Relaxed structures: Ta2CN

Films of Ta2CN with (100) faces were cut to different thicknesses. Each has the bulk's composition, and bare surfaces. Indices refer to the conventional cell of the ordered crystal (Imm2). On the hexagonal axes of the simpler crystal in which C and N aren't told apart, (100) is of the type {11-20}. The in-plane lattice was held at the bulk's, and all atoms relaxed.

Ta2CN (Imm2), relaxed in PBEsol:
{"group": "Imm2", "cell": {"a": 2.977, "b": 11.423, "c": 5.144}, "sites": [["C", "4d", 0, 0.3746, 0.6666], ["N", "4d", 0, 0.1247, 0.6668], ["Ta", "2a", 0, 0, 0.0005], ["Ta", "2b", 0, 0.5, 0.9974], ["Ta", "4d", 0, 0.2495, 0.0009]]}

The (100) surface of Ta2CN (Imm2), 4.5 Å film, relaxed in PBEsol:
24
Lattice="5.1444 0 0 0 11.4229 0 0 0 15.976" pbc="T T F"
Ta 2.769 0 6.587
C 4.225 1.44 6.64
Ta 2.709 2.878 6.612
Ta 2.614 5.711 6.615
Ta 2.709 8.544 6.612
C 4.225 9.983 6.64
N 4.128 4.303 6.678
N 4.128 7.12 6.678
Ta 0.03 0 7.988
N 1.751 1.428 7.988
Ta 5.116 2.861 7.988
C 1.663 4.289 7.988
Ta 5.065 5.711 7.988
C 1.663 7.134 7.988
Ta 5.116 8.562 7.988
N 1.751 9.995 7.988
C 4.225 1.44 9.336
N 4.128 4.303 9.298
N 4.128 7.12 9.298
C 4.225 9.983 9.336
Ta 2.769 0 9.389
Ta 2.709 2.878 9.364
Ta 2.614 5.711 9.361
Ta 2.709 8.544 9.364

The (100) surface of Ta2CN (Imm2), 6.0 Å film, relaxed in PBEsol:
32
Lattice="5.1444 0 0 0 11.4229 0 0 0 17.464" pbc="T T F"
Ta 2.748 0 6.574
Ta 2.721 2.891 6.623
Ta 2.721 8.532 6.623
C 4.178 1.443 6.66
N 4.145 4.301 6.736
Ta 2.673 5.711 6.665
N 4.145 7.122 6.736
C 4.178 9.98 6.66
N 1.719 1.429 7.932
N 1.719 9.994 7.932
Ta 5.138 0 7.951
Ta 5.13 2.857 7.985
C 1.7 4.284 7.961
Ta 5.128 5.711 8.021
C 1.7 7.139 7.961
Ta 5.13 8.566 7.985
Ta 2.556 0 9.443
C 4.273 1.427 9.503
Ta 2.558 2.854 9.479
N 4.291 4.282 9.532
Ta 2.566 5.711 9.513
N 4.291 7.14 9.532
Ta 2.558 8.569 9.479
C 4.273 9.995 9.503
N 1.573 1.411 10.728
N 1.573 10.012 10.728
Ta 0.101 0 10.799
Ta 0.148 2.82 10.84
C 1.606 4.268 10.804
C 1.606 7.154 10.804
Ta 0.148 8.603 10.84
Ta 0.175 5.711 10.89

The (100) surface of Ta2CN (Imm2), 7.4 Å film, relaxed in PBEsol:
40
Lattice="5.1444 0 0 0 11.4229 0 0 0 18.952" pbc="T T F"
Ta 2.758 0 6.589
Ta 2.726 2.895 6.623
Ta 2.644 5.711 6.638
Ta 2.726 8.528 6.623
C 4.187 1.433 6.671
N 4.133 4.299 6.721
N 4.133 7.124 6.721
C 4.187 9.99 6.671
C 1.678 4.277 7.936
C 1.678 7.146 7.936
Ta 0.016 0 7.981
N 1.731 1.42 7.968
Ta 5.13 2.855 7.993
Ta 5.11 5.711 8.011
Ta 5.13 8.568 7.993
N 1.731 10.003 7.968
Ta 2.605 0 9.476
C 4.333 1.428 9.476
Ta 2.57 2.849 9.476
N 4.282 4.28 9.476
Ta 2.523 5.711 9.476
N 4.282 7.143 9.476
Ta 2.57 8.574 9.476
C 4.333 9.995 9.476
Ta 5.11 5.711 10.941
Ta 0.016 0 10.971
N 1.731 1.42 10.984
Ta 5.13 2.855 10.959
C 1.678 4.277 11.016
C 1.678 7.146 11.016
Ta 5.13 8.568 10.959
N 1.731 10.003 10.984
N 4.133 4.299 12.231
N 4.133 7.124 12.231
C 4.187 1.433 12.281
Ta 2.726 2.895 12.329
Ta 2.644 5.711 12.314
Ta 2.726 8.528 12.329
C 4.187 9.99 12.281
Ta 2.758 0 12.363
